Computed properties of CuFeNi6 (Cmmm)

This crystal was built from MnFeNi6 (Cmmm; itself made from Ni3Fe by substitution) by replacing Mn by Cu.

Method
We optimised the atoms and lattice with plane-wave PBEsol, keeping the symmetry. For comparison we relaxed it with the machine-learned potential SevenNet-0.

Computing times, on virtual CPUs of a shared Intel Xeon (Granite Rapids) server
Method | k-points | One run
PBEsol | 5×5×9 | 1.9 min on 12 CPUs
SevenNet-0 | n/a | under 1 s on 1 CPU
One run is the wall time to compute the 16-atom cell from scratch, at fixed geometry with those k-points, plus any analysis of its bands, orbitals and charges, which differs between methods.

The density of states is a broadened average over interpolated bands, and can be 20% or more from the value at the Fermi level itself. The spins were started parallel, and another order may lie lower.

Structure
The crystal is orthorhombic (Cmmm). Its primitive cell in POSCAR format:
CuFeNi6
1.0
4.6819 6.2377 0
-7.7993 -0.0021 0
0 0 3.4786
Cu Fe Ni
2 2 12
Direct
0.6244 0.3756 0
0.3756 0.6244 0
0.1253 0.8747 0
0.8747 0.1253 0
0 0.5 0
0.8777 0.6275 0.5
0.7504 0.2496 0.5
0.5 0 0
0.3725 0.1223 0.5
0.2496 0.7504 0.5
0.7532 0.7532 0
0.6275 0.8777 0.5
0.5 0.5 0.5
0.2468 0.2468 0
0.1223 0.3725 0.5
0 0 0.5

Stability
At 0 K, SevenNet-0 finds no imaginary vibration in a supercell of 32 atoms.

Properties
Property | Method and value
Formation energy (eV/atom) | PBEsol gives −0.032, SevenNet-0 gives 0.000
Spin moment per atom (μB) | PBEsol gives 0.76
Volume per atom (Å³) | PBEsol gives 10.58, SevenNet-0 gives 11.02
Bulk modulus (GPa) | SevenNet-0 gives 180
Density of states within 0.4 eV of E_F (states/eV per atom) | PBEsol gives 1.02

It has no band gap in PBEsol, and the states at the Fermi level are mainly Ni d.